Relaxed structures: ScBi3Se6

Films of ScBi3Se6 with (010) faces were cut to different thicknesses. Each has the bulk's composition, and bare surfaces. Indices refer to the conventional cell of the ordered crystal (P21/m). The in-plane lattice was held at the bulk's, and all atoms relaxed.

ScBi3Se6 (P21/m), relaxed in r2SCAN:
{"group": "P2_1/m", "cell": {"a": 12.044, "b": 4.028, "c": 12.084, "beta": 105.97}, "sites": [["Bi", "2e", 0.0216, 0.75, 0.2988], ["Bi", "2e", 0.337, 0.25, 0.4221], ["Bi", "2e", 0.408, 0.75, 0.8512], ["Sc", "2e", 0.1805, 0.25, 0.0332], ["Se", "2e", 0.0404, 0.75, 0.9066], ["Se", "2e", 0.1184, 0.25, 0.4631], ["Se", "2e", 0.2134, 0.75, 0.218], ["Se", "2e", 0.2458, 0.25, 0.813], ["Se", "2e", 0.3763, 0.75, 0.067], ["Se", "2e", 0.405, 0.75, 0.585]]}

The (010) surface of ScBi3Se6 (P21/m), 4.0 Å film, relaxed in PBEsol:
20
Lattice="11.8936 0.0001 0 -3.2291 11.2966 0 0 0 14.9915" pbc="T T F"
Se -0.802 9.902 5.727
Se 11.55 1.099 5.969
Se -0.16 5.717 6.258
Se 4.355 11.246 6.402
Se 6.959 8.292 6.495
Bi 2.373 5.114 6.734
Bi 1.875 9.601 6.736
Se 5.639 3.946 6.927
Bi 9.56 8.018 7.393
Sc 1.804 0.39 7.489
Sc 6.861 10.907 7.503
Bi -0.896 3.278 7.598
Se 3.025 7.35 8.064
Bi 6.79 1.696 8.256
Bi 6.292 6.183 8.258
Se 1.705 3.005 8.497
Se 4.309 0.051 8.589
Se 8.825 5.579 8.734
Se -2.886 10.198 9.023
Se 9.467 1.395 9.265

The (010) surface of ScBi3Se6 (P21/m), 6.0 Å film, relaxed in PBEsol:
30
Lattice="11.8936 0.0001 0 -3.2291 11.2966 0 0 0 16.983" pbc="T T F"
Se -0.483 10.33 5.29
Bi -2.134 8.249 6.255
Se 11.103 0.915 6.425
Se 0.296 6.709 6.52
Se 3.254 9.212 6.492
Bi 6.455 0.547 6.563
Bi 3.391 4.616 6.573
Se 6.814 8.769 6.594
Se 5.832 4.042 6.708
Sc 1.599 0.673 6.789
Se 4.488 0.636 8.492
Se 8.328 1.093 8.492
Se 1.87 2.849 8.492
Bi -0.455 5.056 8.492
Se 9.072 6.428 8.492
Se 3.337 6.582 8.492
Bi 6.309 6.86 8.492
Bi 1.379 8.985 8.492
Se -1.926 9.903 8.492
Sc 7.246 10.661 8.492
Sc 1.599 0.673 10.194
Se 5.832 4.042 10.275
Bi 6.455 0.547 10.42
Bi 3.391 4.616 10.41
Se 6.814 8.769 10.389
Se 0.296 6.709 10.463
Se 3.254 9.212 10.491
Se 11.103 0.915 10.558
Bi -2.134 8.249 10.728
Se -0.483 10.33 11.693

The (010) surface of ScBi3Se6 (P21/m), 6.0 Å film, relaxed in r2SCAN:
30
Lattice="12.0416 -0.0277 0 -3.2957 11.625 0 0 0 16.983" pbc="T T F"
Se -0.656 10.721 5.136
Bi -2.113 8.604 6.207
Se 11.164 0.879 6.384
Se 3.286 9.469 6.419
Bi 6.595 0.479 6.523
Se 0.26 7.044 6.471
Se 5.875 4.012 6.592
Bi 3.461 4.594 6.552
Se 6.885 9.012 6.6
Sc 1.512 0.693 6.736
Se 4.678 0.551 8.492
Se 8.418 1.018 8.492
Se 1.904 2.813 8.492
Bi -0.464 5.441 8.492
Se 3.369 6.551 8.492
Se 9.195 6.678 8.492
Bi 6.425 7.153 8.492
Bi 1.535 9.234 8.492
Se -1.981 10.262 8.492
Sc 7.288 10.949 8.492
Sc 1.512 0.693 10.247
Se 5.875 4.012 10.391
Bi 3.461 4.594 10.431
Se 6.885 9.012 10.383
Bi 6.595 0.479 10.46
Se 0.26 7.044 10.512
Se 11.164 0.879 10.599
Se 3.286 9.469 10.564
Bi -2.113 8.604 10.776
Se -0.656 10.721 11.847

The (010) surface of ScBi3Se6 (P21/m), 8.0 Å film, relaxed in PBEsol:
40
Lattice="11.8936 0.0001 0 -3.2291 11.2966 0 0 0 18.9745" pbc="T T F"
Se -0.174 5.8 6.107
Se 0.008 10.024 6.098
Se -0.341 1.208 6.203
Se 5.534 4.581 6.403
Bi 2.755 5.212 6.484
Se 7.12 8.673 6.552
Se 4.379 10.379 6.598
Bi 6.549 1.687 6.695
Bi -2.104 7.966 7.094
Sc 1.895 0.522 7.341
Bi -0.711 3.858 7.847
Sc 6.845 11.126 7.754
Se 2.013 3.134 8.112
Bi 2.019 9.746 8.096
Bi 6.091 6.533 8.246
Se 8.484 2.024 8.504
Se 4.584 1.136 8.554
Se 3.041 6.851 8.56
Se 8.814 5.885 8.727
Se -2.58 10.105 8.919
Se 11.245 1.192 10.055
Se -0.149 5.411 10.247
Se 5.624 4.446 10.414
Se 4.08 10.161 10.42
Se 0.18 9.273 10.47
Bi 2.574 4.764 10.728
Bi 6.645 1.55 10.878
Se 6.652 8.163 10.863
Bi 9.375 7.439 11.128
Sc 1.819 0.171 11.22
Sc 6.769 10.775 11.634
Bi 10.768 3.331 11.88
Bi 2.115 9.61 12.28
Se 4.285 0.918 12.377
Se 1.545 2.624 12.422
Bi 5.91 6.084 12.491
Se 3.13 6.716 12.572
Se 9.005 10.089 12.771
Se 8.657 1.273 12.876
Se 8.839 5.497 12.868
